Tetragonal Rb2GaAlO4 from first principles

This crystal was modelled from Na2GaAlO4 (I-4) by replacing Na by Rb.

Structure relaxed by r2SCAN in the program VASP. Also run on that structure: the hybrid HSE06 (VASP). Relaxed separately: PBEsol (VASP) and the machine-learned potential PET-MAD-S 1.6.

Computing times, on virtual CPUs of a shared Intel Xeon server
Method | k-points | One run
r2SCAN (VASP) | 6×6×6 | 3.3 min on 1 CPU
PBEsol (VASP) | 6×6×6 | 70 s on 1 CPU
TM (VASP) | 6×6×6 | 14 min on 2 CPUs
HSE06 (VASP) | 4×4×4 | 8.2 min on 12 CPUs
HSE06+BSE (VASP) | 6×6×6 | 27 min on 16 CPUs
PET-MAD-S 1.6 | n/a | under 1 s on 1 CPU
One run is the wall time to compute the 8-atom cell from scratch, at fixed geometry with those k-points, plus any analysis of its bands, orbitals and charges, which differs between methods. The time of a method with +BSE in its name includes its semilocal bands and screening, but not the run whose gap it borrows.

data_Rb2GaAlO4
_symmetry_space_group_name_H-M 'I-4'
_symmetry_Int_Tables_number 82
_cell_length_a 5.692
_cell_length_b 5.692
_cell_length_c 7.864
_cell_angle_alpha 90
_cell_angle_beta 90
_cell_angle_gamma 90
loop_
_atom_site_label
_atom_site_fract_x
_atom_site_fract_y
_atom_site_fract_z
O1 0.0898 0.2568 0.3723
Rb1 0 0 0
Rb2 0.5 0 0.25
Al1 0 0.5 0.25
Ga1 0 0 0.5

Rb has 4 O at 2.89 to 2.92 Å; Al has 4 O at 1.76 Å; Ga has 4 O at 1.85 Å.

Property | Method and value
Band gap (eV) | r2SCAN gives 4.33, HSE06 gives 5.34, PBEsol gives 3.58
Formation energy (eV/atom) | r2SCAN gives −2.429, PBEsol gives −2.244
Volume per atom (Å³) | r2SCAN gives 15.92, PBEsol gives 15.75, PET-MAD-S 1.6 gives 15.86
Mean static permittivity | PBEsol gives 9.3
Bulk modulus (GPa) | PBEsol gives 71
Harmonic-mean electron mass (m_e) | r2SCAN gives 0.386, PBEsol gives 0.368
Harmonic-mean hole mass (m_e) | r2SCAN gives 2.46, PBEsol gives 2.39
Long-wavelength refractive index | PBEsol gives 1.75

In r2SCAN the gap is direct; the valence edge is mainly O p; the conduction edge is mainly O s, Ga s and Rb s. Excitons were added by the Bethe-Salpeter equation (HSE06+BSE, in VASP), on PBEsol bands moved rigidly to the gap of HSE06. In tests, such excitons' binding energies lay up to 35% above those of published calculations. The ions are held still. In a polar crystal their screening weakens the real binding, at times severalfold if it is well under 1 eV. The equation's k-mesh and limited bands can put its refractive index 5% off, or 10% near the absorption edge. HSE06's gap is often 1 to 3 eV too narrow in a wide-gap crystal, and about 1 eV in a thin film, which puts the excitons too low by as much, and an index up to 15% too high. In HSE06+BSE, the lowest direct exciton's binding energy is 0.64 eV and the mean refractive index at 589 nm is 1.79. The binding energy counts from the smallest direct gap, and that exciton is dark or weak.

At 0 K, PBEsol finds it unstable, with imaginary vibration at the zone centre (down to 28i cm⁻¹), though PBEsol in the program ABINIT finds no imaginary vibration at the zone centre.